Trigonal HgZnS2 from first principles

This crystal was modelled from HgZnTe2 (C2/m; itself made from HgTe by substitution) by replacing Te by S.

We optimised the atoms and lattice with plane-wave rev-vdW-DF2 in VASP, keeping the symmetry. We then ran the hybrid HSE06 (VASP) on the result. For comparison we relaxed it with the machine-learned potential PET-OMAD-S+D3(BJ).

Computing times, on virtual CPUs of a shared Intel Xeon server
Method | k-points | One run
rev-vdW-DF2 (VASP) | 8×8×2 | 2.4 min on 1 CPU
r2SCAN+D3(BJ) (VASP) | 8×8×2 | 7.2 min on 1 CPU
HSE06 (VASP) | 5×5×1 | 4.5 min on 2 CPUs
PET-OMAD-S+D3(BJ) | n/a | under 1 s on 1 CPU
One run is the wall time to compute the 8-atom cell from scratch, at fixed geometry with those k-points, plus any analysis of its bands, orbitals and charges, which differs between methods.

A machine-learned potential finds that this structure, once disturbed, distorts and gains at least 97 meV per atom. Spin-orbit coupling is left out of the properties listed below, though the crystal holds Hg. The formation energy's elemental references include the S8 molecule.

Property | Method and value
Band gap (eV) | rev-vdW-DF2 gives 0.44, HSE06 gives 1.50
Formation energy (eV/atom) | rev-vdW-DF2 gives −0.370, PET-OMAD-S+D3(BJ) gives −0.390
Volume per atom (Å³) | rev-vdW-DF2 gives 23.04, PET-OMAD-S+D3(BJ) gives 21.18
Bulk modulus (GPa) | PET-OMAD-S+D3(BJ) gives 59

In rev-vdW-DF2 the gap is nearly direct; the valence edge is mainly S p; the conduction edge is mainly Hg s and S s.

At 0 K, rev-vdW-DF2 finds no imaginary vibration at the zone centre, though local-orbital PBEsol+D3(BJ) in the program SIESTA finds it unstable, with imaginary vibration at the zone centre (down to 62i cm⁻¹).

The crystal is trigonal (P-3m1). Its primitive cell in POSCAR format:
HgZnS2
1.0
3.6048 -2.0812 0.0004
3.6048 2.0812 0.0004
-0.0014 0 12.2847
Zn S Hg
2 4 2
Direct
0.3333 0.3333 0.4071
0.6667 0.6667 0.5929
0.6667 0.6667 0.3876
0.3333 0.3333 0.1531
0.6667 0.6667 0.8469
0.3333 0.3333 0.6124
0.6667 0.6667 0.1082
0.3333 0.3333 0.8918